Relaxed structures: Sc2PtPdGa4

The outermost plane of Ga on both faces of a (010) film of Sc2PtPdGa4 was replaced by Al, In or Sn. The film has 32 atoms in its cell. They relaxed, at the in-plane lattice that an earlier step gave it.

A (010) film of Sc2PtPdGa4, about 8 Å thick (on the ordered crystal's own axes), relaxed in PBEsol:
32
Lattice="6.4325 0 0 0 9.7318 0 0 0 19.3313" pbc="T T F"
Ga 1.952 0.532 6.416
Ga 4.48 0.532 6.416
Ga 1.269 7.63 6.428
Ga 5.163 7.63 6.428
Pd 0 2.144 6.476
Sc 3.216 3.238 6.589
Sc 0 4.959 6.577
Pt 3.216 6.011 6.563
Sc 0 0 8.498
Ga 1.299 2.812 8.554
Ga 5.133 2.812 8.554
Ga 1.878 5.287 8.602
Ga 4.555 5.287 8.602
Sc 3.216 8.112 8.554
Pt 3.216 1.147 8.713
Pd 0 6.975 8.713
Pd 0 2.11 10.618
Pt 3.216 6.013 10.618
Ga 1.878 0.421 10.73
Ga 4.555 0.421 10.73
Sc 3.216 3.246 10.777
Sc 0 4.866 10.834
Ga 1.299 7.678 10.778
Ga 5.133 7.678 10.778
Sc 3.216 8.104 12.742
Sc 0 0.093 12.755
Pt 3.216 1.145 12.769
Ga 1.269 2.764 12.903
Ga 5.163 2.764 12.903
Ga 1.952 5.398 12.916
Ga 4.48 5.398 12.916
Pd 0 7.01 12.856

A (010) film of Sc2PtPdGa4, about 8 Å thick (on the ordered crystal's own axes), relaxed in r2SCAN:
32
Lattice="6.4325 0 0 0 9.7318 0 0 0 19.3313" pbc="T T F"
Ga 1.96 0.531 6.392
Ga 4.473 0.531 6.392
Pd 0 2.148 6.44
Ga 1.265 7.639 6.393
Ga 5.167 7.639 6.393
Sc 3.216 3.22 6.549
Sc 0 4.985 6.536
Pt 3.216 6.012 6.537
Ga 1.295 2.807 8.534
Ga 5.138 2.807 8.534
Sc 3.216 8.115 8.537
Sc 0 9.726 8.482
Ga 1.882 5.282 8.584
Ga 4.55 5.282 8.584
Pt 3.216 1.144 8.721
Pd 0 6.974 8.713
Pd 0 2.108 10.619
Pt 3.216 6.01 10.61
Ga 1.882 0.416 10.747
Ga 4.55 0.416 10.747
Sc 3.216 3.249 10.794
Sc 0 4.861 10.849
Ga 1.295 7.672 10.797
Ga 5.138 7.672 10.797
Sc 0 0.119 12.795
Pt 3.216 1.146 12.795
Sc 3.216 8.086 12.783
Ga 1.265 2.773 12.938
Ga 5.167 2.773 12.938
Ga 1.96 5.397 12.94
Ga 4.473 5.397 12.94
Pd 0 7.014 12.891

A (010) film of Sc2PtPdGa4, about 8 Å thick (on the ordered crystal's own axes), with Al for the outermost Ga, relaxed in PBEsol:
32
Lattice="6.4325 0 0 0 9.7318 0 0 0 19.5021" pbc="T T F"
Al 1.92 0.58 6.548
Al 4.513 0.58 6.548
Pd 0 2.152 6.539
Al 1.3 7.597 6.525
Al 5.132 7.597 6.525
Pt 3.216 6.032 6.636
Sc 3.216 3.308 6.655
Sc 0 4.899 6.651
Ga 1.301 2.794 8.624
Ga 5.132 2.794 8.624
Ga 1.88 5.293 8.675
Ga 4.553 5.293 8.675
Sc 3.216 8.117 8.712
Sc 0 9.699 8.674
Pt 3.216 1.126 8.769
Pd 0 6.98 8.77
Pd 0 2.114 10.733
Pt 3.216 5.992 10.733
Ga 1.88 0.427 10.827
Ga 4.553 0.427 10.827
Sc 3.216 3.251 10.79
Sc 0 4.833 10.829
Ga 1.301 7.66 10.879
Ga 5.132 7.66 10.879
Sc 3.216 8.174 12.847
Sc 0 0.033 12.851
Pt 3.216 1.166 12.867
Al 1.3 2.731 12.977
Al 5.132 2.731 12.977
Al 1.92 5.446 12.954
Al 4.513 5.446 12.954
Pd 0 7.018 12.964

A (010) film of Sc2PtPdGa4, about 8 Å thick (on the ordered crystal's own axes), with Al for the outermost Ga, relaxed in r2SCAN:
32
Lattice="6.4325 0 0 0 9.7318 0 0 0 19.5021" pbc="T T F"
Al 1.927 0.588 6.537
Al 4.506 0.588 6.537
Pd 0 2.157 6.499
Al 1.296 7.605 6.495
Al 5.136 7.605 6.495
Sc 3.216 3.302 6.611
Sc 0 4.922 6.61
Pt 3.216 6.042 6.611
Ga 1.298 2.783 8.6
Ga 5.134 2.783 8.6
Ga 1.883 5.284 8.656
Ga 4.549 5.284 8.656
Sc 3.216 8.115 8.698
Sc 0 9.686 8.664
Pt 3.216 1.12 8.778
Pd 0 6.974 8.768
Pd 0 2.108 10.734
Pt 3.216 5.986 10.724
Ga 1.883 0.418 10.846
Ga 4.549 0.418 10.846
Sc 3.216 3.249 10.804
Sc 0 4.821 10.838
Ga 1.298 7.649 10.902
Ga 5.134 7.649 10.902
Sc 0 0.056 12.892
Pt 3.216 1.176 12.891
Sc 3.216 8.168 12.891
Al 1.296 2.739 13.007
Al 5.136 2.739 13.007
Al 1.927 5.454 12.965
Al 4.506 5.454 12.965
Pd 0 7.023 13.003

A (010) film of Sc2PtPdGa4, about 8 Å thick (on the ordered crystal's own axes), with In for the outermost Ga, relaxed in PBEsol:
32
Lattice="6.4325 0 0 0 9.7318 0 0 0 19.5021" pbc="T T F"
In 1.818 0.632 5.934
In 4.614 0.632 5.934
In 1.395 7.549 5.945
In 5.037 7.549 5.945
Pd 0 2.372 6.723
Sc 3.216 3.224 6.781
Sc 0 4.94 6.762
Pt 3.216 5.816 6.808
Sc 0 0.03 8.48
Sc 3.216 8.097 8.528
Pt 3.216 1.11 8.588
Pd 0 6.998 8.571
Ga 1.308 2.801 8.857
Ga 5.124 2.801 8.857
Ga 1.869 5.278 8.886
Ga 4.563 5.278 8.886
Ga 1.869 0.412 10.616
Ga 4.563 0.412 10.616
Ga 1.308 7.667 10.645
Ga 5.124 7.667 10.645
Pd 0 2.133 10.931
Pt 3.216 5.976 10.914
Sc 3.216 3.232 10.974
Sc 0 4.896 11.022
Sc 0 0.074 12.74
Pt 3.216 0.95 12.694
Sc 3.216 8.09 12.721
Pd 0 7.238 12.779
In 1.395 2.683 13.557
In 5.037 2.683 13.557
In 1.818 5.497 13.568
In 4.614 5.497 13.568

A (010) film of Sc2PtPdGa4, about 8 Å thick (on the ordered crystal's own axes), with In for the outermost Ga, relaxed in r2SCAN:
32
Lattice="6.4325 0 0 0 9.7318 0 0 0 19.5021" pbc="T T F"
In 1.811 0.635 5.84
In 4.622 0.635 5.84
In 1.404 7.538 5.849
In 5.029 7.538 5.849
Pd 0 2.364 6.705
Sc 3.216 3.217 6.749
Sc 0 4.94 6.741
Pt 3.216 5.824 6.797
Sc 0 0.036 8.46
Pd 0 7.008 8.548
Sc 3.216 8.101 8.507
Pt 3.216 1.107 8.569
Ga 1.304 2.802 8.856
Ga 5.129 2.802 8.856
Ga 1.876 5.281 8.888
Ga 4.557 5.281 8.888
Ga 1.876 0.415 10.614
Ga 4.557 0.415 10.614
Ga 1.304 7.668 10.646
Ga 5.129 7.668 10.646
Pt 3.216 5.973 10.933
Pd 0 2.142 10.954
Sc 3.216 3.235 10.995
Sc 0 4.902 11.042
Pt 3.216 0.958 12.705
Sc 0 0.074 12.761
Pd 0 7.23 12.797
Sc 3.216 8.083 12.753
In 1.404 2.672 13.653
In 5.029 2.672 13.653
In 1.811 5.501 13.662
In 4.622 5.501 13.662

A (010) film of Sc2PtPdGa4, about 8 Å thick (on the ordered crystal's own axes), with Sn for the outermost Ga, relaxed in PBEsol:
32
Lattice="6.4325 0 0 0 9.7318 0 0 0 19.5021" pbc="T T F"
Sn 1.797 0.601 6.103
Sn 4.636 0.601 6.103
Sn 1.416 7.551 6.102
Sn 5.016 7.551 6.102
Pd 0 2.388 6.67
Sc 3.216 3.187 6.703
Sc 0 4.958 6.721
Pt 3.216 5.759 6.732
Pt 3.216 1.109 8.595
Pd 0 7.025 8.584
Sc 0 0.009 8.655
Sc 3.216 8.126 8.683
Ga 1.299 2.813 8.796
Ga 5.134 2.813 8.796
Ga 1.883 5.308 8.82
Ga 4.549 5.308 8.82
Ga 1.883 0.442 10.682
Ga 4.549 0.442 10.682
Ga 1.299 7.679 10.706
Ga 5.134 7.679 10.706
Sc 3.216 3.26 10.819
Sc 0 4.874 10.847
Pd 0 2.159 10.918
Pt 3.216 5.975 10.907
Sc 0 0.092 12.781
Pt 3.216 0.893 12.77
Pd 0 7.253 12.832
Sc 3.216 8.053 12.799
Sn 1.416 2.685 13.4
Sn 5.016 2.685 13.4
Sn 1.797 5.467 13.399
Sn 4.636 5.467 13.399

A (010) film of Sc2PtPdGa4, about 8 Å thick (on the ordered crystal's own axes), with Sn for the outermost Ga, relaxed in r2SCAN:
32
Lattice="6.4325 0 0 0 9.7318 0 0 0 19.5021" pbc="T T F"
Sn 1.417 7.549 6.036
Sn 5.015 7.549 6.036
Sn 1.798 0.6 6.054
Sn 4.634 0.6 6.054
Pd 0 2.386 6.649
Sc 3.216 3.186 6.671
Sc 0 4.962 6.692
Pt 3.216 5.77 6.722
Sc 0 0.008 8.642
Pt 3.216 1.11 8.584
Pd 0 7.027 8.566
Sc 3.216 8.127 8.67
Ga 1.294 2.812 8.792
Ga 5.139 2.812 8.792
Ga 1.888 5.306 8.816
Ga 4.545 5.306 8.816
Ga 1.888 0.44 10.686
Ga 4.545 0.44 10.686
Ga 1.294 7.678 10.71
Ga 5.139 7.678 10.71
Sc 3.216 3.262 10.832
Pd 0 2.161 10.936
Sc 0 4.874 10.86
Pt 3.216 5.976 10.918
Sc 0 0.096 12.81
Pt 3.216 0.904 12.78
Sc 3.216 8.052 12.831
Pd 0 7.252 12.853
Sn 1.798 5.466 13.448
Sn 4.634 5.466 13.448
Sn 1.417 2.683 13.466
Sn 5.015 2.683 13.466
